Relaxed structures: Co2AgCu2

Biaxial strain was applied to Co2AgCu2 in the (0001) plane. Positive strain is tensile. Indices refer to the conventional cell of the ordered crystal (R-3m). The atoms and the rest of the lattice relaxed, so that the only stress is the imposed one.

Co2AgCu2 (R-3m), spin-polarized, relaxed in PBE (VASP):
{"group": "R-3m", "cell": {"a": 2.632, "c": 32.078}, "sites": [["Ag", "3a", 0, 0, 0], ["Co", "6c", 0, 0, 0.196], ["Cu", "6c", 0, 0, 0.4064]]}

Co2AgCu2 (R-3m), -1.2% biaxial strain in the (0001) plane, spin-polarized, relaxed in PBE (VASP):
{"group": "R-3m", "cell": {"a": 2.6, "c": 32.341}, "sites": [["Ag", "3a", 0, 0, 0], ["Co", "6c", 0, 0, 0.196], ["Cu", "6c", 0, 0, 0.4064]]}

Co2AgCu2 (R-3m), +1.2% biaxial strain in the (0001) plane, spin-polarized, relaxed in PBE (VASP):
{"group": "R-3m", "cell": {"a": 2.663, "c": 31.818}, "sites": [["Ag", "3a", 0, 0, 0], ["Co", "6c", 0, 0, 0.196], ["Cu", "6c", 0, 0, 0.4063]]}

Co2AgCu2 (R-3m), +2.4% biaxial strain in the (0001) plane, spin-polarized, relaxed in PBE (VASP):
{"group": "R-3m", "cell": {"a": 2.695, "c": 31.553}, "sites": [["Ag", "3a", 0, 0, 0], ["Co", "6c", 0, 0, 0.196], ["Cu", "6c", 0, 0, 0.4063]]}

Co2AgCu2 (R-3m), +2.4% biaxial strain in the (0001) plane, spin-polarized, relaxed in r2SCAN (VASP):
{"group": "R-3m", "cell": {"a": 2.669, "c": 31.321}, "sites": [["Ag", "3a", 0, 0, 0], ["Co", "6c", 0, 0, 0.1966], ["Cu", "6c", 0, 0, 0.406]]}

Co2AgCu2 (R-3m), +2.4% biaxial strain in the (0001) plane, other dimensions held, spin-polarized, relaxed in PBE (VASP):
{"group": "R-3m", "cell": {"a": 2.695, "c": 32.078}, "sites": [["Ag", "3a", 0, 0, 0], ["Co", "6c", 0, 0, 0.1958], ["Cu", "6c", 0, 0, 0.4066]]}
